Relaxed structures: ScCoTe

One point defect at a time was put into ScCoTe: Co-on-Sc antisite (4-fold site); Te-on-Sc antisite (10-fold site); Co vacancy. The perfect cell has 24 atoms. Its lattice was held, and the atoms relaxed.

A neutral Co-on-Sc antisite (4-fold site) in ScCoTe (P-43m), 24-atom cell, spin-polarized, relaxed in PBEsol (VASP):
{"group": "I-4m2", "cell": {"a": 8.658, "c": 12.244}, "sites": [["Co", "2a", 0, 0, 0], ["Co", "8i", 0, 0.2514, 0.8831], ["Co", "8i", 0, 0.2569, 0.3753], ["Sc", "2b", 0, 0, 0.5], ["Sc", "4e", 0, 0, 0.2323], ["Sc", "8h", 0.2495, 0.2505, 0.25], ["Te", "2c", 0, 0.5, 0.25], ["Te", "2d", 0, 0.5, 0.75], ["Te", "4f", 0, 0.5, 0.0036], ["Te", "8g", 0.2493, 0.2493, 0]]}

A neutral Te-on-Sc antisite (10-fold site) in ScCoTe (P-43m), 24-atom cell, relaxed in PBEsol (VASP):
{"group": "F-43m", "cell": {"a": 12.244}, "sites": [["Co", "16e", 0.1265, 0.1265, 0.6265], ["Co", "16e", 0.1273, 0.1273, 0.1273], ["Sc", "4b", 0, 0, 0.5], ["Sc", "24f", 0, 0, 0.2499], ["Te", "4a", 0, 0, 0], ["Te", "4c", 0.25, 0.25, 0.25], ["Te", "4d", 0.25, 0.25, 0.75], ["Te", "24g", 0.0012, 0.25, 0.75]]}

A neutral Co vacancy in ScCoTe (P-43m), 24-atom cell, relaxed in PBEsol (VASP):
{"group": "R3m", "cell": {"a": 8.658, "c": 21.207}, "sites": [["Co", "3a", 0, 0, 0.375], ["Co", "9b", 0.171, 0.342, 0.2075], ["Co", "9b", 0.1744, 0.3488, 0.7099], ["Sc", "3a", 0, 0, 0.234], ["Sc", "3a", 0, 0, 0.7248], ["Sc", "9b", 0.0319, 0.516, 0.0019], ["Sc", "9b", 0.0441, 0.522, 0.5028], ["Te", "3a", 0, 0, 0.4932], ["Te", "3a", 0, 0, 0.9913], ["Te", "9b", 0.0235, 0.5118, 0.7557], ["Te", "9b", 0.0301, 0.5151, 0.2569]]}
